Relaxed structures: WN

A uniaxial stress strained WN along [1-100]. Positive strain is tensile. The atoms and the rest of the lattice relaxed, so that the only stress is the imposed one.

WN (P63/mmc), +0.75% uniaxial strain along [1-100], relaxed in PBE (GPAW):
{"group": "Cmcm", "cell": {"a": 2.849, "b": 4.982, "c": 11.577}, "sites": [["N", "8f", 0, 0.3321, 0.13], ["W", "4a", 0, 0, 0], ["W", "4c", 0, 0.0006, 0.75]]}

WN (P63/mmc), +1.5% uniaxial strain along [1-100], relaxed in PBE (GPAW):
{"group": "Cmcm", "cell": {"a": 2.843, "b": 5.019, "c": 11.56}, "sites": [["N", "8f", 0, 0.3309, 0.13], ["W", "4a", 0, 0, 0], ["W", "4c", 0, 0.0012, 0.75]]}

WN (P63/mmc), +2.25% uniaxial strain along [1-100], relaxed in PBE (GPAW):
{"group": "Cmcm", "cell": {"a": 2.837, "b": 5.056, "c": 11.543}, "sites": [["N", "8f", 0, 0.3298, 0.13], ["W", "4a", 0, 0, 0], ["W", "4c", 0, 0.0018, 0.75]]}

WN (P63/mmc), +2.25% uniaxial strain along [1-100], other dimensions held, relaxed in PBE (GPAW):
{"group": "Cmcm", "cell": {"a": 2.855, "b": 5.056, "c": 11.595}, "sites": [["N", "8f", 0, 0.3307, 0.1302], ["W", "4a", 0, 0, 0], ["W", "4c", 0, 0.0014, 0.75]]}
